Trigonal Mn2HgS3 from first principles

Mn2HgS3 was derived from Cd2HgS3 (P3m1; itself made from CdS by substitution) by replacing Cd by Mn.

We optimised the atoms and lattice with plane-wave PBEsol in GPAW, keeping the symmetry. For comparison we relaxed it with the machine-learned potential MACE-MPA-0.

Computing times, on virtual CPUs of a shared server
Method | k-points | One run
PBEsol (GPAW) | 9×9×2 | 5.1 min on 8 CPUs
MACE-MPA-0 | n/a | under 1 s on 1 CPU
One run is the wall time to compute the 12-atom cell from scratch, at fixed geometry with those k-points, plus any analysis of its bands, orbitals and charges, which differs between methods.

The density of states is a broadened average over interpolated bands, and can be 20% or more from the value at the Fermi level itself. The formation energy's elemental references include antiferromagnetic fcc Mn and the S8 molecule. The spins were started parallel, and another order may lie lower.

The crystal is trigonal (P3m1). Its primitive cell in POSCAR format:
Mn2HgS3
1.0
4.0057 0 0
-2.0028 3.469 0
0 0 19.5228
S Mn Hg
6 4 2
Direct
0 0 0.1092
0.3333 0.6667 0.291
0.6667 0.3333 0.4731
0 0 0.632
0.3333 0.6667 0.7919
0.6667 0.3333 0.9518
0 0 0.989
0 0 0.5091
0.3333 0.6667 0.6686
0.6667 0.3333 0.8285
0.3333 0.6667 0.1625
0.6667 0.3333 0.3434

Property | PBEsol | MACE-MPA-0
Formation energy (eV/atom) | −0.284 | −0.396
Spin moment per atom (μB) | 1.63 | n/a
Volume per atom (Å³) | 22.61 | 24.05
Bulk modulus (GPa) | n/a | 38
Density of states within 0.4 eV of E_F (states/eV per atom) | 0.28 | n/a

It has no band gap in PBEsol, and the states at the Fermi level are mainly Mn d.

At 0 K, MACE-MPA-0 finds no imaginary vibration in a supercell of 48 atoms.